Relaxed structures: BiSbSe2Te

In a sheet of BiSbSe2Te, every Bi atom was replaced by Sc or In. Each began in the structure of BiSbSe2Te, and the atoms and the in-plane lattice relaxed within its symmetry.

A sheet of ScSbSe2Te, relaxed in LDA (VASP):
10
Lattice="6.9545 0 0 0 3.9593 0 0 0 19.8462" pbc="T T F"
Se 0.973 1.98 6.514
Se 4.722 0 6.662
Sb 2.291 0 7.864
Sc 5.752 1.98 8.029
Te 0 0 9.923
Te 3.477 1.98 9.923
Sc 1.203 1.98 11.817
Sb 4.664 0 11.982
Se 2.232 0 13.185
Se 5.981 1.98 13.332

A sheet of InSbSe2Te, relaxed in LDA (VASP):
10
Lattice="6.9365 0 0 0 4.0209 0 0 0 19.9126" pbc="T T F"
Se 4.691 0 6.545
Se 1.108 2.01 6.474
Sb 2.323 0 7.925
In 5.782 2.01 7.944
Te 0 0 9.956
Te 3.468 2.01 9.956
Sb 4.613 0 11.987
In 1.155 2.01 11.969
Se 2.245 0 13.367
Se 5.829 2.01 13.438

A sheet of InSbSe2Te, held on the lattice of BiSbSe2Te, relaxed in LDA (VASP):
10
Lattice="7.1342 0 0 0 4.1103 0 0 0 20.1974" pbc="T T F"
Se 1.111 2.055 6.72
Se 4.807 0 6.778
Sb 2.37 0 8.124
In 5.93 2.055 8.112
Te 0 0 10.099
Te 3.567 2.055 10.099
Sb 4.765 0 12.074
In 1.205 2.055 12.085
Se 2.327 0 13.419
Se 6.023 2.055 13.477
